Relaxed structures: Hf4C3S

Superlattices of Hf4C3S and Zr4C3S were built with (001) interfaces. Each has n planes of Hf and then n of Zr, and n was varied. Indices refer to the conventional cell of the ordered crystal (Cmmm). On the cubic axes of the simpler crystal in which C and S aren't told apart, (001) is of the type {110}. Each stands free: its atoms and lattice relaxed, so the two kinds of layer share one in-plane lattice. The two pure crystals are given unstrained, in the same structure.

Hf2Zr2C3S (Cmmm), 1 + 1 superlattice, relaxed in PBEsol (VASP):
{"group": "Cmmm", "cell": {"a": 6.821, "b": 9.537, "c": 3.345}, "sites": [["C", "2c", 0, 0.5, 0.5], ["C", "4e", 0.25, 0.25, 0], ["Hf", "4j", 0, 0.2613, 0.5], ["S", "2d", 0, 0, 0.5], ["Zr", "4g", 0.2239, 0.5, 0]]}

Hf2Zr2C3S (Cmm2), 2 + 2 superlattice, relaxed in PBEsol (VASP):
{"group": "Cmm2", "cell": {"a": 6.822, "b": 9.542, "c": 6.687}, "sites": [["C", "2b", 0, 0.5, 0.2532], ["C", "2b", 0, 0.5, 0.747], ["C", "4c", 0.25, 0.25, 0.5037], ["C", "4c", 0.25, 0.25, 0.996], ["Hf", "4d", 0.2217, 0.5, 0.4999], ["Hf", "4e", 0, 0.2613, 0.75], ["S", "2a", 0, 0, 0.2542], ["S", "2a", 0, 0, 0.7461], ["Zr", "4d", 0.224, 0.5, 0.0002], ["Zr", "4e", 0, 0.2607, 0.2498]]}

Zr4C3S (Cmmm), relaxed in PBEsol (VASP):
{"group": "Cmmm", "cell": {"a": 6.867, "b": 9.609, "c": 3.365}, "sites": [["C", "2c", 0, 0.5, 0.5], ["C", "4e", 0.25, 0.25, 0], ["S", "2d", 0, 0, 0.5], ["Zr", "4g", 0.2238, 0.5, 0], ["Zr", "4j", 0, 0.2606, 0.5]]}
